Relaxed structures: Cs2O

Films of Cs2O with (11-20) faces were cut to different thicknesses. Each has the bulk's composition, and bare surfaces. The in-plane lattice was held at the bulk's, and all atoms relaxed.

Cs2O (R-3m), relaxed in PBE (Quantum ESPRESSO):
{"group": "R-3m", "cell": {"a": 4.243, "c": 22.51}, "sites": [["Cs", "6c", 0, 0, 0.266], ["O", "3a", 0, 0, 0]]}

The (11-20) surface of Cs2O (R-3m), 4.3 Å film, relaxed in PBE (Quantum ESPRESSO):
6
Lattice="7.8937 0.0195 0 -2.2984 6.9812 0 0 0 15.1319" pbc="T T F"
Cs 0.722 2.167 6.213
Cs 4.873 4.834 6.213
O 0 0 7.566
O -1.149 3.491 7.566
Cs 6.022 1.343 8.919
Cs -0.427 5.658 8.919

The (11-20) surface of Cs2O (R-3m), 6.4 Å film, relaxed in PBE (Quantum ESPRESSO):
9
Lattice="7.8937 0.0195 0 -2.2984 6.9812 0 0 0 17.2638" pbc="T T F"
Cs 0.741 1.827 6.397
Cs 4.854 5.173 6.397
O -1.149 3.491 6.809
O 0 0 8.632
Cs 5.569 1.727 8.632
Cs 0.026 5.274 8.632
O -1.149 3.491 10.455
Cs 0.741 1.827 10.867
Cs 4.854 5.173 10.867
